Crystal record: CuAgBrCl3 (P1)

This crystal was modelled from Ag2BrCl3 (Pm) by replacing 50% of the Ag by Cu in an ordered pattern.

Structure relaxed by r2SCAN+D3(BJ) in the program VASP.

Computing times, on virtual CPUs of a shared Intel Xeon server
Method | k-points | One run
r2SCAN+D3(BJ) (VASP) | 6×5×6 | not given
r2SCAN+D3(BJ) (GPAW) | 6×5×6 | 15 min on 8 CPUs
v2-sregTM (VASP) | 6×5×6 | not given
PBEsol+DMFT (w2dynamics) | 6×6×6 | not given
One run is the wall time to compute the 12-atom cell from scratch, at fixed geometry with those k-points, plus any analysis of its bands, orbitals and charges, which differs between methods. DMFT's k-points and times are for primitive cells, which can have fewer atoms, and one run covers its bands and all the iterations of its loop.

The formation energy's elemental references include the Br2 molecule. The density of states is a broadened average over interpolated bands, and can be 20% or more from the value at the Fermi level itself. A review of the runs doubts the band gap and density of states from r2SCAN+D3(BJ) (VASP) and v2-sregTM (VASP), as a missing or small moment may come from starting with too little spin, or none.

The crystal is triclinic (P1). Its primitive cell in extended XYZ format, in Å:
12
Lattice="0.008 -7.059 0.0057 3.5778 -0.009 6.0681 -6.5501 3.5369 -0.0072" pbc="T T T"
Cl -3.141 -3.346 3.003
Cl -3.115 -0.15 2.997
Cl 1.975 -5.134 6.041
Cl 1.997 -1.969 6.054
Cl -4.936 -1.584 0
Cl -4.961 1.578 0.002
Br 0.118 0.146 3.096
Br 0.081 -3.666 3.112
Ag -2.962 -3.533 6.044
Ag -4.703 1.762 3.017
Cu -2.968 -0.026 6.054
Cu -4.705 -1.73 3.055

Property | r2SCAN+D3(BJ)
Formation energy (eV/atom) | −0.577
Volume per atom (Å³) | 23.36
Density of states within 0.4 eV of E_F (states/eV per atom) | 0.63

It has no band gap in r2SCAN+D3(BJ), and the states at the Fermi level are mainly Cl p and Cu d. The tight-binding model GFN1-xTB has no result, as it relaxes the crystal to another structure. Dynamical mean-field theory (PBEsol+DMFT in w2dynamics; U = 9.4 eV and J = 0.98 eV on Cu d; a static U of 3 eV on Br p and 4 eV on Cl p) describes the paramagnet at 600 K. Such results depend on U and J, and some true Mott insulators stay metals. The paramagnet is a Fermi liquid. It has a mass enhancement of 1.0 and no large unscreened d moment.